Monoclinic Sn2Bi2Te2S3 from first principles

Sn2Bi2Te2S3 was derived from Sn2Sb2Se5 (Cm; itself made from Ge2Sb2Te5 by substitution) by replacing Se by Te, then replacing Sb by Bi, then replacing 60% of the Te by S in an ordered pattern.

We optimised the atoms and lattice with plane-wave r2SCAN in our DFT code, keeping the symmetry. We then ran the hybrid HSE06 (VASP) on the result. For comparison we relaxed it with PBEsol (our DFT code).

Computing times, on virtual CPUs of a shared AMD EPYC server
Method | k-points | One run
r2SCAN (our DFT code) | 5×5×4 | 2.5 min on 1 CPU
PBEsol (our DFT code) | 5×5×4 | 82 s on 1 CPU
r2SCAN+SOC (our DFT code) | 5×5×4 | 3.8 min on 16 CPUs
HSE06 (VASP) | 3×3×2 | not given
HISS (our DFT code) | 3×3×2 | 1.9 min on 1 CPU
One run is the wall time to compute the 9-atom cell from scratch, at fixed geometry with those k-points, plus any analysis of its bands, orbitals and charges, which differs between methods. Semilocal runs correct the energies, forces and stresses of HISS (our DFT code) for a coarse k-mesh, and a single run's time leaves them out.

A machine-learned potential finds that this structure, once disturbed, distorts and gains at least 15 meV per atom. Spin-orbit coupling is left out of the properties listed below, though the crystal holds Bi and Te. The formation energy's elemental references include the S8 molecule.

Property | r2SCAN | HSE06 | PBEsol
Band gap (eV) | 0.49 | 0.67 | 0.14
Formation energy (eV/atom) | −0.297 | n/a | −0.282
Volume per atom (Å³) | 31.30 | n/a | 29.49
Harmonic-mean electron mass (m_e) | 0.343 | n/a | n/a
Harmonic-mean hole mass (m_e) | 0.22 | n/a | n/a

In r2SCAN the gap is indirect; the conduction edge is mainly Bi p.

At 0 K, r2SCAN finds it unstable, with imaginary vibration at the zone centre (down to 109i cm⁻¹).

data_Sn2Bi2Te2S3
_symmetry_space_group_name_H-M 'Cm'
_symmetry_Int_Tables_number 8
_cell_length_a 13.751
_cell_length_b 5.922
_cell_length_c 9.671
_cell_angle_alpha 90
_cell_angle_beta 134.33
_cell_angle_gamma 90
loop_
_atom_site_label
_atom_site_fract_x
_atom_site_fract_y
_atom_site_fract_z
Te1 0.8051 0 0.4285
Te2 0.4172 0 0.2221
S1 0.0245 0 0.9999
S2 0.5621 0 0.7581
S3 0.2292 0 0.6354
Sn1 0.4858 0 0.9548
Sn2 0.0976 0 0.8134
Bi1 0.6892 0 0.6085
Bi2 0.2893 0 0.3793